Relaxed structures: Cu2MnNiAs2

The amount of Sb in Cu2MnNiAs2 was varied, by putting it in place of one As atom (9-fold site) in cells of 24 and 12 atoms. In each cell the atoms and the lattice relaxed.

Sb substituting for As (9-fold site) in Cu2MnNiAs2 (P21/m), 12.5% Sb, spin-polarized, relaxed in PBE (VASP):
24
Lattice="0 -7.3717 0 6.522 -3.6859 -0.1343 -0.1511 3.6859 7.4009" pbc="T T T"
Cu 4.023 -6.474 0.491
Cu 4.023 -2.741 0.491
As 1.392 -6.44 0.623
As 1.392 -2.774 0.623
Ni 5.437 -8.293 1.729
Ni 5.398 -4.607 1.708
Mn 2.691 -4.607 1.876
Mn 2.659 -0.921 2.021
As 4.525 -6.451 2.917
As 4.525 -2.763 2.917
Cu 0.523 -2.697 2.902
Cu 0.523 0.854 2.902
Cu 5.724 -8.293 4.334
Sb 1.818 -4.607 4.324
Cu 5.758 -4.607 4.302
As 1.798 -0.921 4.345
Mn 3.785 -6.46 5.289
Mn 3.785 -2.755 5.289
Ni 0.819 -2.661 5.634
Ni 0.819 0.818 5.634
As 5.106 -4.607 6.649
Cu 2.453 -0.921 6.718
As 5.061 -0.921 6.665
Cu 2.413 -4.607 6.818

Sb substituting for As (9-fold site) in Cu2MnNiAs2 (P21/m), 25% Sb, spin-polarized, relaxed in PBE (VASP):
12
Lattice="0 -3.6509 0 -6.5417 0 0.0775 0.0848 0 -7.5191" pbc="T T T"
Cu -2.384 -2.738 -6.908
As -5.02 -2.738 -6.804
Ni -1.029 -0.913 -5.663
Mn -3.776 -0.913 -5.474
Cu -5.945 -2.738 -4.539
As -1.937 -2.738 -4.452
Cu -0.685 -0.913 -3.079
Sb -4.6 -0.913 -2.975
Mn -2.467 -2.738 -1.998
Ni -5.869 -2.738 -1.58
As -1.151 -0.913 -0.645
Cu -3.877 -0.913 -0.534
